Relaxed structures: Ta3CN2

In Ta3CN2, every Ta atom was replaced by V or Nb. Each began in the structure of Ta3CN2, and the atoms and the lattice relaxed within its symmetry.

Ta3CN2 (Ima2), relaxed in r2SCAN:
{"group": "Ima2", "cell": {"a": 5.851, "b": 9.041, "c": 5.271}, "sites": [["C", "4b", 0.25, 0.6944, 0.5529], ["N", "4b", 0.25, 0.196, 0.0542], ["N", "4b", 0.25, 0.5002, 0.1403], ["Ta", "4b", 0.25, 0.0017, 0.2539], ["Ta", "8c", 0.0034, 0.6672, 0.2494]]}

V3CN2 (Ima2), relaxed in PBEsol:
{"group": "Ima2", "cell": {"a": 5.356, "b": 8.426, "c": 4.897}, "sites": [["C", "4b", 0.25, 0.1923, 0.5562], ["N", "4b", 0.25, 0.001, 0.1347], ["N", "4b", 0.25, 0.6937, 0.057], ["V", "4b", 0.25, 0.5026, 0.2533], ["V", "8c", 0.0007, 0.1661, 0.2494]]}

Nb3CN2 (Ima2), relaxed in PBEsol:
{"group": "Ima2", "cell": {"a": 5.817, "b": 9.02, "c": 5.253}, "sites": [["C", "4b", 0.25, 0.6949, 0.553], ["N", "4b", 0.25, 0.1963, 0.054], ["N", "4b", 0.25, 0.5008, 0.1405], ["Nb", "4b", 0.25, 0.0017, 0.2535], ["Nb", "8c", 0.0017, 0.6666, 0.2495]]}

V3CN2 (Ima2), held on the lattice of Ta3CN2, relaxed in r2SCAN:
{"group": "Ima2", "cell": {"a": 5.851, "b": 9.041, "c": 5.271}, "sites": [["C", "4b", 0.25, 0.6868, 0.5573], ["N", "4b", 0.25, 0.1878, 0.0728], ["N", "4b", 0.25, 0.5023, 0.1209], ["V", "4b", 0.25, 0.0043, 0.255], ["V", "8c", 0.0086, 0.6675, 0.247]]}

V3CN2 (Ima2), held on the lattice of Ta3CN2, relaxed in PBEsol:
{"group": "Ima2", "cell": {"a": 5.824, "b": 8.995, "c": 5.248}, "sites": [["C", "4b", 0.25, 0.6882, 0.5571], ["N", "4b", 0.25, 0.1883, 0.0695], ["N", "4b", 0.25, 0.5014, 0.1233], ["V", "4b", 0.25, 0.0034, 0.2548], ["V", "8c", 0.0056, 0.6669, 0.2477]]}
